Relaxed structures: CdZnP2S6

Sheets with different numbers of (001) layers were taken from layered CdZnP2S6, stacked as in the bulk. Indices refer to the conventional cell of the ordered crystal (C2). Each sheet stands free in vacuum, and its atoms and in-plane lattice relaxed.

A sheet of CdZnP2S6 (C2), 1 layer, relaxed in PBE+D3(BJ) (GPAW):
10
Lattice="6.0671 0 0 -3.0336 5.2543 0 0 0 16.3334" pbc="T T F"
S -0.881 1.763 6.508
S 1.948 3.61 6.508
S -1.067 5.136 6.508
P 0 0 7.053
Cd 3.034 1.751 8.167
Zn 0 3.503 8.167
P 0 0 9.281
S 0.881 1.763 9.825
S -1.948 3.61 9.825
S 1.067 5.136 9.825

A sheet of CdZnP2S6 (C2), 2 layers, relaxed in PBE+D3(BJ) (GPAW):
20
Lattice="6.0619 0 0 -3.031 5.2497 0 0 0 22.7563" pbc="T T F"
S -0.874 1.764 6.487
S 1.961 3.607 6.481
S -1.053 5.14 6.487
P 0.011 0.003 7.03
Zn 0.008 3.494 8.134
Cd 3.033 1.754 8.156
P -3.021 5.248 9.258
S 0.882 1.761 9.813
S -1.935 3.603 9.797
S 1.069 5.123 9.788
S 3.192 1.761 12.944
S -0.053 3.603 12.959
S 3.006 5.123 12.969
P 1.034 5.248 13.498
Cd 1.041 1.754 14.6
Zn -1.996 3.494 14.622
P 4.063 0.003 15.726
S 4.949 1.764 16.269
S 2.114 3.607 16.275
S -0.935 5.14 16.269
